Trigonal Zn2FeO3F from first principles

The starting structure is that of Be2BO3F (R-3c), with B replaced by Fe, and Be replaced by Zn.

Method
VASP relaxed the atoms and the lattice in PBE+U, with PBE PAW potentials (O, F, Fe_pv, Zn), a 520 eV cutoff, Gaussian smearing of 0.05 eV, U = 5.3 eV on Fe d and 4×3×2 k-points along the computed cell's own vectors. r2SCAN was run once at that geometry, with no U, from the same starting spins. The spins are collinear and spin–orbit coupling is left out, so no moment has an orbital part. An atom's moment is the part within a sphere round it, so the atoms' moments needn't add up to the cell's. In a test, such moments on V to Ni lay typically 0.2 to 0.4 μB from measured ordered moments. In a test, a search of spin orders like the one below ended with antiparallel spins for three in four known antiferromagnets, and with parallel ones for seven in eight ferromagnets.

Computing times, on virtual CPUs of a shared Intel Xeon server
Method | k-points | Work | Runs | Total CPU time
PBE+U (VASP) | 4×3×2 | 1 cell of 28 atoms, relaxed | 8 | 10 h
r2SCAN (VASP) | 4×3×2 | 1 cell of 28 atoms, fixed geometry | 1 | 2.8 h
A total includes any relaxation, mostly from another method's geometry, and further runs for band edges, spin states, other properties or references, whose cells and meshes can differ.

The PBE+U formation energy is against the pure elements, each relaxed by the same method but with no U on Fe. It includes the fitted corrections of Wang et al. (2021) that the Materials Project uses: −0.687 eV for each O, −0.462 eV for each F and −2.256 eV for each Fe. In a test on known compounds, such values lay typically 0.05 eV per atom from measured enthalpies, and over 0.18 in one case of ten. It doesn't show whether the crystal is stable against other compounds.

Results
Property | Method and value
Net spin moment of the 28-atom cell | PBE+U gives 0.00 μB, r2SCAN gives 0.00 μB
Formation energy | PBE+U gives −1.729 eV/atom
Volume | PBE+U gives 19.43 Å³ per atom

In PBE+U the state given has antiparallel spins that cancel, and a gap at the computed k-points. Its spins started with sizes of 5 μB on Fe. The cell was doubled to hold this order. The crystal was first relaxed from a start with parallel spins, and two other patterns of signs were then tried at that geometry. The lower lay 3 meV per atom of Fe below the first state, so it was relaxed in its turn and is the one given. The first had parallel spins, with a net moment of 20.00 μB for this cell. So small a difference leaves the true order open. The relaxation kept the symmetry of the atoms and their starting spins. Any distortions of under 0.02 Å were then averaged out.

Structure
The crystal is trigonal (R-3c). Its 28-atom cell in JSON:
{"lattice_angstrom": [[-5.6144, 0.0, 0.0], [0.0, -9.7244, 0.0], [0.0, -3.2415, 9.9672]], "species": ["O", "O", "O", "O", "O", "O", "O", "O", "O", "O", "O", "O", "F", "F", "F", "F", "Fe", "Fe", "Fe", "Fe", "Zn", "Zn", "Zn", "Zn", "Zn", "Zn", "Zn", "Zn"], "fractional": [[0.8371, 0.0871, 0.25], [0.6743, 0.75, 0.75], [0.3257, 0.25, 0.25], [0.1629, 0.9129, 0.75], [0.3371, 0.9129, 0.25], [0.6629, 0.0871, 0.75], [0.3371, 0.5871, 0.25], [0.1743, 0.25, 0.75], [0.8257, 0.75, 0.25], [0.6629, 0.4129, 0.75], [0.8371, 0.4129, 0.25], [0.1629, 0.5871, 0.75], [0.0, 0.0, 0.0], [0.5, 0.0, 0.5], [0.5, 0.5, 0.0], [0.0, 0.5, 0.5], [0.0, 0.25, 0.25], [0.0, 0.75, 0.75], [0.5, 0.75, 0.25], [0.5, 0.25, 0.75], [0.0, 0.9338, 0.1986], [0.5, 0.0662, 0.3014], [0.5, 0.9338, 0.6986], [0.0, 0.0662, 0.8014], [0.5, 0.4338, 0.1986], [0.0, 0.5662, 0.3014], [0.0, 0.4338, 0.6986], [0.5, 0.5662, 0.8014]]}

Spin moments in μB, in the same order of atoms:
PBE+U: 0.16 0.16 0.16 0.16 −0.16 −0.16 −0.16 −0.16 −0.16 −0.16 0.16 0.16 0.00 0.00 0.00 0.00 4.17 4.17 −4.17 −4.17 −0.01 0.01 0.01 −0.01 0.01 −0.01 −0.01 0.01
r2SCAN: 0.22 0.21 0.21 0.22 −0.22 −0.22 −0.22 −0.21 −0.21 −0.22 0.22 0.22 0.00 0.00 0.00 0.00 3.96 3.96 −3.96 −3.96 −0.01 0.01 0.01 −0.01 0.01 −0.01 −0.01 0.01